Relaxed structures: Ga2AsN

In Ga2AsN, one N atom in 8 was replaced by C, Se or Sb. All runs used one cell of 32 atoms, in which the atoms and the lattice relaxed.

Ga2AsN (P-4m2), relaxed in r2SCAN+D3(BJ) (VASP):
{"group": "P-4m2", "cell": {"a": 3.594, "c": 5.052}, "sites": [["As", "1b", 0.5, 0.5, 0], ["Ga", "2g", 0, 0.5, 0.3012], ["N", "1d", 0, 0, 0.5]]}

Ga2AsN (P-4m2), relaxed in PBE+D3(BJ) (CP2K):
{"group": "P-4m2", "cell": {"a": 3.629, "c": 5.109}, "sites": [["As", "1b", 0.5, 0.5, 0], ["Ga", "2g", 0, 0.5, 0.3022], ["N", "1d", 0, 0, 0.5]]}

C substituting for N in Ga2AsN (P-4m2), 1 in 8, relaxed in PBEsol (VASP):
{"group": "I-42m", "cell": {"a": 10.056, "c": 10.394}, "sites": [["As", "16j", 0.0016, 0.2504, 0.7486], ["C", "2a", 0, 0, 0], ["Ga", "8i", 0.1234, 0.1234, 0.9028], ["Ga", "8i", 0.125, 0.125, 0.4017], ["Ga", "16j", 0.1244, 0.3744, 0.0977], ["N", "2b", 0, 0, 0.5], ["N", "4c", 0, 0.5, 0], ["N", "8i", 0.2494, 0.2494, 0.4993]]}

C substituting for N in Ga2AsN (P-4m2), 1 in 8, relaxed in r2SCAN+D3(BJ) (VASP):
{"group": "I-42m", "cell": {"a": 10.043, "c": 10.357}, "sites": [["As", "16j", 0.0016, 0.2506, 0.7486], ["C", "2a", 0, 0, 0], ["Ga", "8i", 0.1232, 0.1232, 0.902], ["Ga", "8i", 0.125, 0.125, 0.4009], ["Ga", "16j", 0.1244, 0.3743, 0.0984], ["N", "2b", 0, 0, 0.5], ["N", "4c", 0, 0.5, 0], ["N", "8i", 0.2494, 0.2494, 0.4993]]}

Se substituting for N in Ga2AsN (P-4m2), 1 in 8, relaxed in PBEsol (VASP):
{"group": "I-42m", "cell": {"a": 10.377, "c": 10.205}, "sites": [["As", "16j", 0.0023, 0.2544, 0.2497], ["Ga", "8i", 0.1177, 0.1177, 0.3985], ["Ga", "8i", 0.1562, 0.1562, 0.8829], ["Ga", "16j", 0.1199, 0.375, 0.5955], ["N", "2b", 0, 0, 0.5], ["N", "4c", 0, 0.5, 0], ["N", "8i", 0.2375, 0.2375, 0.4996], ["Se", "2a", 0, 0, 0]]}

Se substituting for N in Ga2AsN (P-4m2), 1 in 8, relaxed in r2SCAN+D3(BJ) (VASP):
{"group": "I-42m", "cell": {"a": 10.357, "c": 10.179}, "sites": [["As", "16j", 0.002, 0.2544, 0.2502], ["Ga", "8i", 0.118, 0.118, 0.3981], ["Ga", "8i", 0.1555, 0.1555, 0.8822], ["Ga", "16j", 0.1202, 0.3753, 0.596], ["N", "2b", 0, 0, 0.5], ["N", "4c", 0, 0.5, 0], ["N", "8i", 0.2382, 0.2382, 0.4995], ["Se", "2a", 0, 0, 0]]}

Sb substituting for N in Ga2AsN (P-4m2), 1 in 8, relaxed in PBEsol (VASP):
{"group": "I-42m", "cell": {"a": 10.383, "c": 10.293}, "sites": [["As", "16j", 0.0016, 0.2548, 0.2505], ["Ga", "8i", 0.1165, 0.1165, 0.3975], ["Ga", "8i", 0.1589, 0.1589, 0.8816], ["Ga", "16j", 0.1192, 0.3749, 0.5959], ["N", "2b", 0, 0, 0.5], ["N", "4c", 0, 0.5, 0], ["N", "8i", 0.2349, 0.2349, 0.4987], ["Sb", "2a", 0, 0, 0]]}

Sb substituting for N in Ga2AsN (P-4m2), 1 in 8, relaxed in r2SCAN+D3(BJ) (VASP):
{"group": "I-42m", "cell": {"a": 10.361, "c": 10.272}, "sites": [["As", "16j", 0.0012, 0.255, 0.2516], ["Ga", "8i", 0.1172, 0.1172, 0.3975], ["Ga", "8i", 0.1572, 0.1572, 0.8809], ["Ga", "16j", 0.1199, 0.3755, 0.5967], ["N", "2b", 0, 0, 0.5], ["N", "4c", 0, 0.5, 0], ["N", "8i", 0.2361, 0.2361, 0.4986], ["Sb", "2a", 0, 0, 0]]}

Sb substituting for N in Ga2AsN (P-4m2), 1 in 8, relaxed in PBE+D3(BJ) (CP2K):
{"group": "I-42m", "cell": {"a": 10.468, "c": 10.383}, "sites": [["As", "16j", 0.0016, 0.2544, 0.25], ["Ga", "8i", 0.1168, 0.1168, 0.3969], ["Ga", "8i", 0.1591, 0.1591, 0.882], ["Ga", "16j", 0.1184, 0.375, 0.597], ["N", "2b", 0, 0, 0.5], ["N", "4c", 0, 0.5, 0], ["N", "8i", 0.2348, 0.2348, 0.4994], ["Sb", "2a", 0, 0, 0]]}
